Computed properties of Y2Ru6Al3B (P-6m2)

Y2Ru6Al3B was modelled from YIr3B2 (C2/m) by replacing 75% of the B by Al in an ordered pattern, then replacing Ir by Ru.

Method
The geometry is from r2SCAN (our DFT code, 500 eV cutoff) under symmetry constraints. Values from the hybrid HSE06 (our DFT code) and PBEsol (our DFT code) follow a separate relaxation.

Computing times, on virtual CPUs of a shared AMD EPYC server
Method | k-points | One run
r2SCAN (our DFT code) | 7×7×5 | 76 s on 1 CPU
PBEsol (our DFT code) | 7×7×5 | 36 s on 1 CPU
mTASK (VASP) | 7×7×5 | not given
r2SCAN (our DFT code, second run) | 7×7×5 | 62 s on 1 CPU
HSE06 (our DFT code) | 7×7×5 | 65 s on 8 CPUs
PBEsol+DMFT (w2dynamics) | 8×8×4 | not given
One run is the wall time to compute the 12-atom cell from scratch, at fixed geometry with those k-points, plus any analysis of its bands, orbitals and charges, which differs between methods. DMFT's k-points and times are for primitive cells, which can have fewer atoms, and one run covers its bands and all the iterations of its loop.

A machine-learned potential finds that this structure, once disturbed, distorts and gains at least 18 meV per atom. HSE06 tends to make a metal's bands too wide and its moments too large, so a GGA is often nearer to measurement. The density of states is a broadened average over interpolated bands, and can be 20% or more from the value at the Fermi level itself.

Structure
The crystal is hexagonal (P-6m2). Its primitive cell in extended XYZ format, in Å:
12
Lattice="2.7539 -4.7699 0.0091 2.7539 4.7699 0.0091 -0.0243 0 7.3066" pbc="T T T"
Al 2.754 -1.59 0.009
Al 2.742 -1.59 3.662
Al 2.742 1.59 3.662
B 2.754 1.59 0.009
Y 0 0 0
Y -0.012 0 3.653
Ru 2.748 0.061 1.704
Ru 2.735 0.061 5.621
Ru 1.424 2.355 1.7
Ru 1.411 2.355 5.617
Ru 4.073 2.355 1.708
Ru 4.06 2.355 5.625

Stability
At 0 K, the machine-learned potential MACE-MPA-0 finds it unstable, with imaginary vibration at the zone centre (down to 73i cm⁻¹).

Properties
Property | Method and value
Formation energy (eV/atom) | r2SCAN gives −0.352, HSE06 gives −0.425, PBEsol gives −0.278
Volume per atom (Å³) | r2SCAN gives 16.00, HSE06 gives 15.82, PBEsol gives 15.75
Density of states within 0.4 eV of E_F (states/eV per atom) | r2SCAN gives 0.97, HSE06 gives 0.53, PBEsol gives 1.05

It has no band gap in r2SCAN, and the states at the Fermi level are mainly Ru d. It has none in HSE06 either. Dynamical mean-field theory (PBEsol+DMFT in w2dynamics; U = 4.7 eV and J = 0.62 eV on Ru d) describes the paramagnet at 600 K. Such results depend on U and J. The paramagnet is a Fermi liquid. It has a mass enhancement of 1.3 and no large unscreened d moment.